Computed properties of Cu4Hg2SnGeTe8 (Amm2)

This crystal was built from Cu2HgSnS4 (I-42m) by replacing 50% of the Sn by Ge in an ordered pattern, then replacing S by Te.

Method
Structure relaxed by PBEsol in the program VASP. Also run on that structure: the hybrid HSE06 (VASP) and the hybrid revM06 (VASP). Relaxed separately: the machine-learned potential MACE-MPA-0.

Computing times, on virtual CPUs of a shared Intel Xeon server
Method | k-points | One run
PBEsol (VASP) | 4×4×3 | 4.8 min on 4 CPUs
r2SCAN (VASP) | 4×4×3 | 9.3 min on 6 CPUs
revM06 (VASP) | 2×2×2 | 6 min on 12 CPUs
HSE06 (VASP) | 2×2×2 | 8.8 min on 12 CPUs
MACE-MPA-0 | n/a | under 1 s on 1 CPU
One run is the wall time to compute the 16-atom cell from scratch, at fixed geometry with those k-points, plus any analysis of its bands, orbitals and charges, which differs between methods.

Spin-orbit coupling is left out of the properties listed below, though the crystal holds Hg and Te. revM06 is a global hybrid meta-GGA of the Minnesota family, with many parameters that were fitted to molecules. revM06 typically makes a semiconductor's gap 1.3 eV too wide.

Properties
Property | Method and value
Band gap (eV) | PBEsol gives 0.00, HSE06 gives 0.23, revM06 gives 1.71
Formation energy (eV/atom) | PBEsol gives −0.099, MACE-MPA-0 gives −0.163
Volume per atom (Å³) | PBEsol gives 28.80, MACE-MPA-0 gives 30.62
Bulk modulus (GPa) | MACE-MPA-0 gives 42

It has no band gap in PBEsol.

Stability
At 0 K, MACE-MPA-0 finds no imaginary vibration at the zone centre.

Structure
The crystal is orthorhombic (Amm2). Its primitive cell in fractional coordinates:
a, b, c = 7.452, 7.452, 8.742 Å; α, β, γ = 90°, 90°, 71.68°
Te 0.3995 0.8747 0
Te 0.898 0.3946 0.5
Te 0.8567 0.8567 0.7496
Te 0.3602 0.3602 0.2373
Te 0.8747 0.3995 0
Te 0.3946 0.898 0.5
Te 0.3602 0.3602 0.7627
Te 0.8567 0.8567 0.2504
Cu 0.4986 0.0011 0.754
Cu 0.0011 0.4986 0.246
Cu 0.0011 0.4986 0.754
Cu 0.4986 0.0011 0.246
Ge 0.4987 0.4987 0
Sn 0.0007 0.0007 0.5
Hg 0.0025 0.0025 0
Hg 0.4983 0.4983 0.5

Cu has 4 Te at 2.54 to 2.55 Å; Sn has 4 Te at 2.79 Å; Hg has 4 Te at 2.81 to 2.84 Å.